Cu2ZnSnO4 (I-42m)

This crystal was built from Cu2ZnSnS4 (I-42m) by replacing S by O.

Method
VASP relaxed the cell in PBE, with PBE PAW potentials (O, Cu, Zn, Sn_d), a 520 eV cutoff, Gaussian smearing of 0.1 eV. That geometry also served for LDA+U (GPAW; U = 5.0 eV on Cu 3d). A copy was also relaxed with the machine-learned potential SevenNet-l3i5.

Computing times, on virtual CPUs of a shared server
Method | k-points | One run
PBE (VASP) | 12×12×12 | not given
LDA+U (GPAW) | 12×12×12 | 8.7 min on 8 CPUs
r2SCAN (VASP) | 12×12×12 | not given
SevenNet-l3i5 | n/a | under 1 s on 1 CPU
One run is the wall time to compute the 8-atom cell from scratch, at fixed geometry with those k-points, plus any analysis of its bands, orbitals and charges, which differs between methods.

A machine-learned potential finds that this structure, once disturbed, distorts and gains at least 9 meV per atom. The density of states is a broadened average over interpolated bands, and can be 20% or more from the value at the Fermi level itself.

Structure
The crystal is tetragonal (I-42m). Its primitive cell in extended XYZ format, in Å:
8
Lattice="4.8238 0 3.3345 4.8238 0 -3.3345 -4.8238 3.3345 0" pbc="T T T"
O 5.974 0 1.676
O 5.974 0 -1.676
O 3.674 1.676 0
O -1.15 1.658 0
Cu 2.412 1.667 -1.667
Cu 2.412 1.667 1.667
Zn 0 0 0
Sn 4.824 0 0

Properties
Formation energy (eV/atom): PBE gives −0.915, SevenNet-l3i5 gives −0.904
Volume per atom (Å³): PBE gives 13.41, SevenNet-l3i5 gives 13.40
Bulk modulus (GPa): SevenNet-l3i5 gives 104
Density of states at E_F (states/eV per atom): PBE gives 0.38, LDA+U gives 0.16

It has no band gap in PBE, and the states at the Fermi level are mainly Cu d.

Stability
At 0 K, SevenNet-l3i5 finds it unstable, with imaginary vibration in a supercell of 64 atoms (down to 27i cm⁻¹).